Relaxed structures: Zr3SSeTe4

Biaxial strain was applied to Zr3SSeTe4 in the (0001) plane. Positive strain is tensile. The atoms and the rest of the lattice relaxed, so that the only stress is the imposed one.

Zr3SSeTe4 (P3m1), relaxed in r2SCAN+rVV10 (our DFT code):
{"group": "P3m1", "cell": {"a": 3.898, "c": 19.657}, "sites": [["S", "1b", "1/3", "2/3", 0.0787], ["Se", "1c", "2/3", "1/3", 0.5832], ["Te", "1b", "1/3", "2/3", 0.4233], ["Te", "1b", "1/3", "2/3", 0.7521], ["Te", "1c", "2/3", "1/3", 0.2388], ["Te", "1c", "2/3", "1/3", 0.9198], ["Zr", "1a", 0, 0, 0.0149], ["Zr", "1a", 0, 0, 0.3311], ["Zr", "1a", 0, 0, 0.658]]}

Zr3SSeTe4 (P3m1), relaxed in LDA (VASP):
{"group": "P3m1", "cell": {"a": 3.778, "c": 18.98}, "sites": [["S", "1b", "1/3", "2/3", 0.0819], ["Se", "1c", "2/3", "1/3", 0.5791], ["Te", "1b", "1/3", "2/3", 0.4286], ["Te", "1b", "1/3", "2/3", 0.7576], ["Te", "1c", "2/3", "1/3", 0.2345], ["Te", "1c", "2/3", "1/3", 0.9139], ["Zr", "1a", 0, 0, 0.0139], ["Zr", "1a", 0, 0, 0.3316], ["Zr", "1a", 0, 0, 0.6589]]}

Zr3SSeTe4 (P3m1), -2% biaxial strain in the (0001) plane, relaxed in r2SCAN+rVV10 (our DFT code):
{"group": "P3m1", "cell": {"a": 3.82, "c": 19.891}, "sites": [["S", "1b", "1/3", "2/3", 0.0802], ["Se", "1c", "2/3", "1/3", 0.5817], ["Te", "1b", "1/3", "2/3", 0.4242], ["Te", "1b", "1/3", "2/3", 0.7525], ["Te", "1c", "2/3", "1/3", 0.238], ["Te", "1c", "2/3", "1/3", 0.9194], ["Zr", "1a", 0, 0, 0.0149], ["Zr", "1a", 0, 0, 0.3312], ["Zr", "1a", 0, 0, 0.6577]]}

Zr3SSeTe4 (P3m1), -2% biaxial strain in the (0001) plane, relaxed in rVV10 (our DFT code):
{"group": "P3m1", "cell": {"a": 3.841, "c": 19.957}, "sites": [["S", "1b", "1/3", "2/3", 0.0818], ["Se", "1c", "2/3", "1/3", 0.5799], ["Te", "1b", "1/3", "2/3", 0.4255], ["Te", "1b", "1/3", "2/3", 0.7538], ["Te", "1c", "2/3", "1/3", 0.2363], ["Te", "1c", "2/3", "1/3", 0.9184], ["Zr", "1a", 0, 0, 0.0159], ["Zr", "1a", 0, 0, 0.331], ["Zr", "1a", 0, 0, 0.6574]]}

Zr3SSeTe4 (P3m1), -2% biaxial strain in the (0001) plane, relaxed in LDA (VASP):
{"group": "P3m1", "cell": {"a": 3.703, "c": 19.2}, "sites": [["S", "1b", "1/3", "2/3", 0.0841], ["Se", "1c", "2/3", "1/3", 0.5773], ["Te", "1b", "1/3", "2/3", 0.4291], ["Te", "1b", "1/3", "2/3", 0.758], ["Te", "1c", "2/3", "1/3", 0.2336], ["Te", "1c", "2/3", "1/3", 0.9139], ["Zr", "1a", 0, 0, 0.0143], ["Zr", "1a", 0, 0, 0.3314], ["Zr", "1a", 0, 0, 0.6584]]}

Zr3SSeTe4 (P3m1), -1% biaxial strain in the (0001) plane, relaxed in r2SCAN+rVV10 (our DFT code):
{"group": "P3m1", "cell": {"a": 3.859, "c": 19.774}, "sites": [["S", "1b", "1/3", "2/3", 0.0794], ["Se", "1c", "2/3", "1/3", 0.5825], ["Te", "1b", "1/3", "2/3", 0.4238], ["Te", "1b", "1/3", "2/3", 0.7524], ["Te", "1c", "2/3", "1/3", 0.2384], ["Te", "1c", "2/3", "1/3", 0.9196], ["Zr", "1a", 0, 0, 0.0149], ["Zr", "1a", 0, 0, 0.3312], ["Zr", "1a", 0, 0, 0.6579]]}

Zr3SSeTe4 (P3m1), -1% biaxial strain in the (0001) plane, relaxed in rVV10 (our DFT code):
{"group": "P3m1", "cell": {"a": 3.88, "c": 19.828}, "sites": [["S", "1b", "1/3", "2/3", 0.0808], ["Se", "1c", "2/3", "1/3", 0.5808], ["Te", "1b", "1/3", "2/3", 0.4252], ["Te", "1b", "1/3", "2/3", 0.754], ["Te", "1c", "2/3", "1/3", 0.2365], ["Te", "1c", "2/3", "1/3", 0.9184], ["Zr", "1a", 0, 0, 0.0157], ["Zr", "1a", 0, 0, 0.3309], ["Zr", "1a", 0, 0, 0.6578]]}

Zr3SSeTe4 (P3m1), -1% biaxial strain in the (0001) plane, relaxed in LDA (VASP):
{"group": "P3m1", "cell": {"a": 3.741, "c": 19.079}, "sites": [["S", "1b", "1/3", "2/3", 0.0831], ["Se", "1c", "2/3", "1/3", 0.5781], ["Te", "1b", "1/3", "2/3", 0.4289], ["Te", "1b", "1/3", "2/3", 0.7577], ["Te", "1c", "2/3", "1/3", 0.2341], ["Te", "1c", "2/3", "1/3", 0.9139], ["Zr", "1a", 0, 0, 0.0141], ["Zr", "1a", 0, 0, 0.3315], ["Zr", "1a", 0, 0, 0.6586]]}

Zr3SSeTe4 (P3m1), +1% biaxial strain in the (0001) plane, relaxed in r2SCAN+rVV10 (our DFT code):
{"group": "P3m1", "cell": {"a": 3.937, "c": 19.536}, "sites": [["S", "1b", "1/3", "2/3", 0.078], ["Se", "1c", "2/3", "1/3", 0.5838], ["Te", "1b", "1/3", "2/3", 0.4227], ["Te", "1b", "1/3", "2/3", 0.752], ["Te", "1c", "2/3", "1/3", 0.2392], ["Te", "1c", "2/3", "1/3", 0.9201], ["Zr", "1a", 0, 0, 0.015], ["Zr", "1a", 0, 0, 0.331], ["Zr", "1a", 0, 0, 0.6581]]}

Zr3SSeTe4 (P3m1), +1% biaxial strain in the (0001) plane, relaxed in rVV10 (our DFT code):
{"group": "P3m1", "cell": {"a": 3.958, "c": 19.564}, "sites": [["S", "1b", "1/3", "2/3", 0.0792], ["Se", "1c", "2/3", "1/3", 0.5822], ["Te", "1b", "1/3", "2/3", 0.4244], ["Te", "1b", "1/3", "2/3", 0.7539], ["Te", "1c", "2/3", "1/3", 0.2371], ["Te", "1c", "2/3", "1/3", 0.9187], ["Zr", "1a", 0, 0, 0.0157], ["Zr", "1a", 0, 0, 0.3308], ["Zr", "1a", 0, 0, 0.6581]]}

Zr3SSeTe4 (P3m1), +1% biaxial strain in the (0001) plane, relaxed in LDA (VASP):
{"group": "P3m1", "cell": {"a": 3.816, "c": 18.871}, "sites": [["S", "1b", "1/3", "2/3", 0.0807], ["Se", "1c", "2/3", "1/3", 0.5802], ["Te", "1b", "1/3", "2/3", 0.4282], ["Te", "1b", "1/3", "2/3", 0.7578], ["Te", "1c", "2/3", "1/3", 0.2347], ["Te", "1c", "2/3", "1/3", 0.9139], ["Zr", "1a", 0, 0, 0.0136], ["Zr", "1a", 0, 0, 0.3315], ["Zr", "1a", 0, 0, 0.6593]]}

Zr3SSeTe4 (P3m1), +2% biaxial strain in the (0001) plane, relaxed in r2SCAN+rVV10 (our DFT code):
{"group": "P3m1", "cell": {"a": 3.976, "c": 19.423}, "sites": [["S", "1b", "1/3", "2/3", 0.0773], ["Se", "1c", "2/3", "1/3", 0.5846], ["Te", "1b", "1/3", "2/3", 0.4223], ["Te", "1b", "1/3", "2/3", 0.7518], ["Te", "1c", "2/3", "1/3", 0.2394], ["Te", "1c", "2/3", "1/3", 0.9204], ["Zr", "1a", 0, 0, 0.0152], ["Zr", "1a", 0, 0, 0.3309], ["Zr", "1a", 0, 0, 0.6582]]}

Zr3SSeTe4 (P3m1), +2% biaxial strain in the (0001) plane, relaxed in rVV10 (our DFT code):
{"group": "P3m1", "cell": {"a": 3.998, "c": 19.427}, "sites": [["S", "1b", "1/3", "2/3", 0.0785], ["Se", "1c", "2/3", "1/3", 0.5829], ["Te", "1b", "1/3", "2/3", 0.4239], ["Te", "1b", "1/3", "2/3", 0.7537], ["Te", "1c", "2/3", "1/3", 0.2374], ["Te", "1c", "2/3", "1/3", 0.9189], ["Zr", "1a", 0, 0, 0.0158], ["Zr", "1a", 0, 0, 0.3307], ["Zr", "1a", 0, 0, 0.6582]]}

Zr3SSeTe4 (P3m1), +2% biaxial strain in the (0001) plane, relaxed in LDA (VASP):
{"group": "P3m1", "cell": {"a": 3.854, "c": 18.76}, "sites": [["S", "1b", "1/3", "2/3", 0.0796], ["Se", "1c", "2/3", "1/3", 0.5812], ["Te", "1b", "1/3", "2/3", 0.4277], ["Te", "1b", "1/3", "2/3", 0.7579], ["Te", "1c", "2/3", "1/3", 0.235], ["Te", "1c", "2/3", "1/3", 0.9141], ["Zr", "1a", 0, 0, 0.0135], ["Zr", "1a", 0, 0, 0.3314], ["Zr", "1a", 0, 0, 0.6596]]}

Zr3SSeTe4 (P3m1), +2% biaxial strain in the (0001) plane, other dimensions held, relaxed in r2SCAN+rVV10 (our DFT code):
{"group": "P3m1", "cell": {"a": 3.976, "c": 19.654}, "sites": [["S", "1b", "1/3", "2/3", 0.0766], ["Se", "1c", "2/3", "1/3", 0.5852], ["Te", "1b", "1/3", "2/3", 0.4215], ["Te", "1b", "1/3", "2/3", 0.7507], ["Te", "1c", "2/3", "1/3", 0.2405], ["Te", "1c", "2/3", "1/3", 0.9213], ["Zr", "1a", 0, 0, 0.0151], ["Zr", "1a", 0, 0, 0.3311], ["Zr", "1a", 0, 0, 0.658]]}

Zr3SSeTe4 (P3m1), +2% biaxial strain in the (0001) plane, other dimensions held, relaxed in rVV10 (our DFT code):
{"group": "P3m1", "cell": {"a": 3.998, "c": 19.699}, "sites": [["S", "1b", "1/3", "2/3", 0.0777], ["Se", "1c", "2/3", "1/3", 0.5836], ["Te", "1b", "1/3", "2/3", 0.423], ["Te", "1b", "1/3", "2/3", 0.7525], ["Te", "1c", "2/3", "1/3", 0.2386], ["Te", "1c", "2/3", "1/3", 0.9199], ["Zr", "1a", 0, 0, 0.0157], ["Zr", "1a", 0, 0, 0.3309], ["Zr", "1a", 0, 0, 0.658]]}

Zr3SSeTe4 (P3m1), +2% biaxial strain in the (0001) plane, other dimensions held, relaxed in LDA (VASP):
{"group": "P3m1", "cell": {"a": 3.854, "c": 18.978}, "sites": [["S", "1b", "1/3", "2/3", 0.0789], ["Se", "1c", "2/3", "1/3", 0.5817], ["Te", "1b", "1/3", "2/3", 0.4271], ["Te", "1b", "1/3", "2/3", 0.7566], ["Te", "1c", "2/3", "1/3", 0.2362], ["Te", "1c", "2/3", "1/3", 0.915], ["Zr", "1a", 0, 0, 0.0136], ["Zr", "1a", 0, 0, 0.3317], ["Zr", "1a", 0, 0, 0.6592]]}
